Relaxed structures: YPt2Cu

In YPt2Cu, every Cu atom was replaced by Li, Zn or Ag. Each began in the structure of YPt2Cu, and the atoms and the lattice relaxed within its symmetry.

YPt2Cu (I4/mmm), relaxed in LDA (VASP):
{"group": "I4/mmm", "cell": {"a": 4.048, "c": 7.879}, "sites": [["Cu", "2b", 0, 0, 0.5], ["Pt", "4d", 0, 0.5, 0.25], ["Y", "2a", 0, 0, 0]]}

YPt2Cu (I4/mmm), relaxed in BEEF-vdW (VASP):
{"group": "I4/mmm", "cell": {"a": 4.209, "c": 7.969}, "sites": [["Cu", "2b", 0, 0, 0.5], ["Pt", "4d", 0, 0.5, 0.25], ["Y", "2a", 0, 0, 0]]}

YPt2Li (I4/mmm), relaxed in PBEsol (our DFT code):
{"group": "I4/mmm", "cell": {"a": 4.264, "c": 7.497}, "sites": [["Li", "2b", 0, 0, 0.5], ["Pt", "4d", 0, 0.5, 0.25], ["Y", "2a", 0, 0, 0]]}

YPt2Li (I4/mmm), relaxed in LDA (VASP):
{"group": "I4/mmm", "cell": {"a": 4.226, "c": 7.449}, "sites": [["Li", "2b", 0, 0, 0.5], ["Pt", "4d", 0, 0.5, 0.25], ["Y", "2a", 0, 0, 0]]}

YPt2Li (I4/mmm), relaxed in BEEF-vdW (VASP):
{"group": "I4/mmm", "cell": {"a": 4.474, "c": 7.305}, "sites": [["Li", "2b", 0, 0, 0.5], ["Pt", "4d", 0, 0.5, 0.25], ["Y", "2a", 0, 0, 0]]}

YPt2Li (I4/mmm), relaxed in r2SCAN+SOC (our DFT code):
{"group": "I4/mmm", "cell": {"a": 4.302, "c": 7.531}, "sites": [["Li", "2b", 0, 0, 0.5], ["Pt", "4d", 0, 0.5, 0.25], ["Y", "2a", 0, 0, 0]]}

YPt2Zn (I4/mmm), relaxed in PBEsol (our DFT code):
{"group": "I4/mmm", "cell": {"a": 4.187, "c": 7.761}, "sites": [["Pt", "4d", 0, 0.5, 0.25], ["Y", "2a", 0, 0, 0], ["Zn", "2b", 0, 0, 0.5]]}

YPt2Zn (I4/mmm), relaxed in LDA (VASP):
{"group": "I4/mmm", "cell": {"a": 4.152, "c": 7.719}, "sites": [["Pt", "4d", 0, 0.5, 0.25], ["Y", "2a", 0, 0, 0], ["Zn", "2b", 0, 0, 0.5]]}

YPt2Zn (I4/mmm), relaxed in BEEF-vdW (VASP):
{"group": "I4/mmm", "cell": {"a": 4.299, "c": 7.859}, "sites": [["Pt", "4d", 0, 0.5, 0.25], ["Y", "2a", 0, 0, 0], ["Zn", "2b", 0, 0, 0.5]]}

YPt2Zn (I4/mmm), relaxed in r2SCAN+SOC (our DFT code):
{"group": "I4/mmm", "cell": {"a": 4.229, "c": 7.78}, "sites": [["Pt", "4d", 0, 0.5, 0.25], ["Y", "2a", 0, 0, 0], ["Zn", "2b", 0, 0, 0.5]]}

YPt2Ag (I4/mmm), relaxed in PBEsol (our DFT code):
{"group": "I4/mmm", "cell": {"a": 4.189, "c": 8.022}, "sites": [["Ag", "2b", 0, 0, 0.5], ["Pt", "4d", 0, 0.5, 0.25], ["Y", "2a", 0, 0, 0]]}

YPt2Ag (I4/mmm), relaxed in LDA (VASP):
{"group": "I4/mmm", "cell": {"a": 4.151, "c": 7.98}, "sites": [["Ag", "2b", 0, 0, 0.5], ["Pt", "4d", 0, 0.5, 0.25], ["Y", "2a", 0, 0, 0]]}

YPt2Ag (I4/mmm), relaxed in BEEF-vdW (VASP):
{"group": "I4/mmm", "cell": {"a": 4.33, "c": 8.063}, "sites": [["Ag", "2b", 0, 0, 0.5], ["Pt", "4d", 0, 0.5, 0.25], ["Y", "2a", 0, 0, 0]]}

YPt2Ag (I4/mmm), relaxed in r2SCAN+SOC (our DFT code):
{"group": "I4/mmm", "cell": {"a": 4.232, "c": 8.066}, "sites": [["Ag", "2b", 0, 0, 0.5], ["Pt", "4d", 0, 0.5, 0.25], ["Y", "2a", 0, 0, 0]]}

YPt2Li (I4/mmm), held on the lattice of YPt2Cu, relaxed in r2SCAN (our DFT code):
{"group": "I4/mmm", "cell": {"a": 4.135, "c": 7.918}, "sites": [["Li", "2b", 0, 0, 0.5], ["Pt", "4d", 0, 0.5, 0.25], ["Y", "2a", 0, 0, 0]]}

YPt2Li (I4/mmm), held on the lattice of YPt2Cu, relaxed in PBEsol (our DFT code):
{"group": "I4/mmm", "cell": {"a": 4.079, "c": 7.931}, "sites": [["Li", "2b", 0, 0, 0.5], ["Pt", "4d", 0, 0.5, 0.25], ["Y", "2a", 0, 0, 0]]}

YPt2Li (I4/mmm), held on the lattice of YPt2Cu, relaxed in LDA (VASP):
{"group": "I4/mmm", "cell": {"a": 4.047, "c": 7.878}, "sites": [["Li", "2b", 0, 0, 0.5], ["Pt", "4d", 0, 0.5, 0.25], ["Y", "2a", 0, 0, 0]]}

YPt2Li (I4/mmm), held on the lattice of YPt2Cu, relaxed in BEEF-vdW (VASP):
{"group": "I4/mmm", "cell": {"a": 4.209, "c": 7.969}, "sites": [["Li", "2b", 0, 0, 0.5], ["Pt", "4d", 0, 0.5, 0.25], ["Y", "2a", 0, 0, 0]]}

YPt2Li (I4/mmm), held on the lattice of YPt2Cu, relaxed in r2SCAN+SOC (our DFT code):
{"group": "I4/mmm", "cell": {"a": 4.116, "c": 7.968}, "sites": [["Li", "2b", 0, 0, 0.5], ["Pt", "4d", 0, 0.5, 0.25], ["Y", "2a", 0, 0, 0]]}
